Relaxed structures: Ba2HfS4

In Ba2HfS4, every Ba atom was replaced by Ca or Sr. Each began in the structure of Ba2HfS4, and the atoms and the lattice relaxed within its symmetry.

Ba2HfS4 (I4/mmm), relaxed in HSE06 (VASP):
{"group": "I4/mmm", "cell": {"a": 4.931, "c": 15.719}, "sites": [["Ba", "4e", 0, 0, 0.3579], ["Hf", "2a", 0, 0, 0], ["S", "4c", 0, 0.5, 0], ["S", "4e", 0, 0, 0.1619]]}

Ba2HfS4 (I4/mmm), relaxed in r2SCAN (VASP):
{"group": "I4/mmm", "cell": {"a": 4.937, "c": 15.791}, "sites": [["Ba", "4e", 0, 0, 0.3578], ["Hf", "2a", 0, 0, 0], ["S", "4c", 0, 0.5, 0], ["S", "4e", 0, 0, 0.1619]]}

Ba2HfS4 (I4/mmm), relaxed in AM05 (Quantum ESPRESSO):
{"group": "I4/mmm", "cell": {"a": 4.923, "c": 15.646}, "sites": [["Ba", "4e", 0, 0, 0.3586], ["Hf", "2a", 0, 0, 0], ["S", "4c", 0, 0.5, 0], ["S", "4e", 0, 0, 0.1626]]}

Ca2HfS4 (I4/mmm), unstable to distortion according to a learned potential, relaxed in r2SCAN (VASP):
{"group": "I4/mmm", "cell": {"a": 4.87, "c": 14.383}, "sites": [["Ca", "4e", 0, 0, 0.3602], ["Hf", "2a", 0, 0, 0], ["S", "4c", 0, 0.5, 0], ["S", "4e", 0, 0, 0.1742]]}

Ca2HfS4 (I4/mmm), unstable to distortion according to a learned potential, relaxed in AM05 (Quantum ESPRESSO):
{"group": "I4/mmm", "cell": {"a": 4.865, "c": 14.225}, "sites": [["Ca", "4e", 0, 0, 0.3612], ["Hf", "2a", 0, 0, 0], ["S", "4c", 0, 0.5, 0], ["S", "4e", 0, 0, 0.1754]]}

Sr2HfS4 (I4/mmm), unstable to distortion according to a learned potential, relaxed in r2SCAN (VASP):
{"group": "I4/mmm", "cell": {"a": 4.887, "c": 15.118}, "sites": [["Hf", "2a", 0, 0, 0], ["S", "4c", 0, 0.5, 0], ["S", "4e", 0, 0, 0.1677], ["Sr", "4e", 0, 0, 0.3586]]}

Sr2HfS4 (I4/mmm), unstable to distortion according to a learned potential, relaxed in AM05 (Quantum ESPRESSO):
{"group": "I4/mmm", "cell": {"a": 4.877, "c": 14.953}, "sites": [["Hf", "2a", 0, 0, 0], ["S", "4c", 0, 0.5, 0], ["S", "4e", 0, 0, 0.1688], ["Sr", "4e", 0, 0, 0.3596]]}

Sr2HfS4 (I4/mmm), held on the lattice of Ba2HfS4, relaxed in HSE06 (VASP):
{"group": "I4/mmm", "cell": {"a": 4.931, "c": 15.72}, "sites": [["Hf", "2a", 0, 0, 0], ["S", "4c", 0, 0.5, 0], ["S", "4e", 0, 0, 0.1642], ["Sr", "4e", 0, 0, 0.3569]]}

Sr2HfS4 (I4/mmm), held on the lattice of Ba2HfS4, relaxed in r2SCAN (VASP):
{"group": "I4/mmm", "cell": {"a": 4.937, "c": 15.791}, "sites": [["Hf", "2a", 0, 0, 0], ["S", "4c", 0, 0.5, 0], ["S", "4e", 0, 0, 0.1643], ["Sr", "4e", 0, 0, 0.3569]]}

Sr2HfS4 (I4/mmm), held on the lattice of Ba2HfS4, relaxed in AM05 (Quantum ESPRESSO):
{"group": "I4/mmm", "cell": {"a": 4.923, "c": 15.646}, "sites": [["Hf", "2a", 0, 0, 0], ["S", "4c", 0, 0.5, 0], ["S", "4e", 0, 0, 0.1651], ["Sr", "4e", 0, 0, 0.3574]]}
